Relaxed structures: LaMnO3

In LaMnO3, every La atom was replaced by Sc, Y or Gd. Each began in the structure of LaMnO3, and the atoms and the lattice relaxed within its symmetry.

LaMnO3 (R-3c), spin-polarized, unstable to distortion according to a learned potential, relaxed in PBE:
{"group": "R-3c", "cell": {"a": 5.605, "c": 13.436}, "sites": [["La", "6a", 0, 0, 0.25], ["Mn", "6b", 0, 0, 0], ["O", "18e", 0, 0.4326, 0.75]]}

YMnO3 (R-3c), spin-polarized, unstable to distortion according to a learned potential, relaxed in PBE:
{"group": "R-3c", "cell": {"a": 5.504, "c": 13.009}, "sites": [["Mn", "6b", 0, 0, 0], ["O", "18e", 0, 0.4046, 0.75], ["Y", "6a", 0, 0, 0.25]]}

GdMnO3 (R-3c), spin-polarized, not the ground state, unstable to distortion according to a learned potential, relaxed in PBE:
{"group": "R-3c", "cell": {"a": 5.533, "c": 13.091}, "sites": [["Gd", "6a", 0, 0, 0.25], ["Mn", "6b", 0, 0, 0], ["O", "18e", 0, 0.4118, 0.75]]}

YMnO3 (R-3c), held on the lattice of LaMnO3, spin-polarized, relaxed in PBE:
{"group": "R-3c", "cell": {"a": 5.605, "c": 13.436}, "sites": [["Mn", "6b", 0, 0, 0], ["O", "18e", 0, 0.4014, 0.75], ["Y", "6a", 0, 0, 0.25]]}
